Relaxed structures: Hf4C3N

One point defect at a time was put into Hf4C3N: N-on-C antisite; N vacancy; Hf vacancy (next to 4 C and 2 N). The perfect cell has 32 atoms. Its lattice was held, and the atoms relaxed.

A neutral N-on-C antisite in Hf4C3N (Pm-3m), 32-atom cell, relaxed in PBEsol (VASP):
{"group": "I4/mmm", "cell": {"a": 9.154, "c": 9.154}, "sites": [["C", "2a", 0, 0, 0], ["C", "4c", 0, 0.5, 0], ["C", "16n", 0, 0.2494, 0.2508], ["Hf", "4d", 0, 0.5, 0.25], ["Hf", "4e", 0, 0, 0.2497], ["Hf", "8f", 0.25, 0.25, 0.25], ["Hf", "8i", 0, 0.2496, 0], ["Hf", "8j", 0, 0.2516, 0.5], ["N", "2b", 0, 0, 0.5], ["N", "8h", 0.2491, 0.2491, 0.5]]}

A neutral N vacancy in Hf4C3N (Pm-3m), 32-atom cell, relaxed in PBEsol (VASP):
{"group": "Im-3m", "cell": {"a": 9.154}, "sites": [["C", "24h", 0, 0.2493, 0.2493], ["Hf", "8c", 0.25, 0.25, 0.25], ["Hf", "12d", 0, 0.25, 0.5], ["Hf", "12e", 0, 0, 0.2588], ["N", "6b", 0, 0, 0.5]]}

A neutral Hf vacancy (next to 4 C and 2 N) in Hf4C3N (Pm-3m), 32-atom cell, relaxed in PBEsol (VASP):
{"group": "I4/mmm", "cell": {"a": 9.154, "c": 9.154}, "sites": [["C", "8f", 0.25, 0.25, 0.25], ["C", "8i", 0, 0.2595, 0], ["C", "8j", 0, 0.2504, 0.5], ["Hf", "2b", 0, 0, 0.5], ["Hf", "4c", 0, 0.5, 0], ["Hf", "8h", 0.2482, 0.2482, 0], ["Hf", "16n", 0, 0.2458, 0.2469], ["N", "4d", 0, 0.5, 0.25], ["N", "4e", 0, 0, 0.263]]}
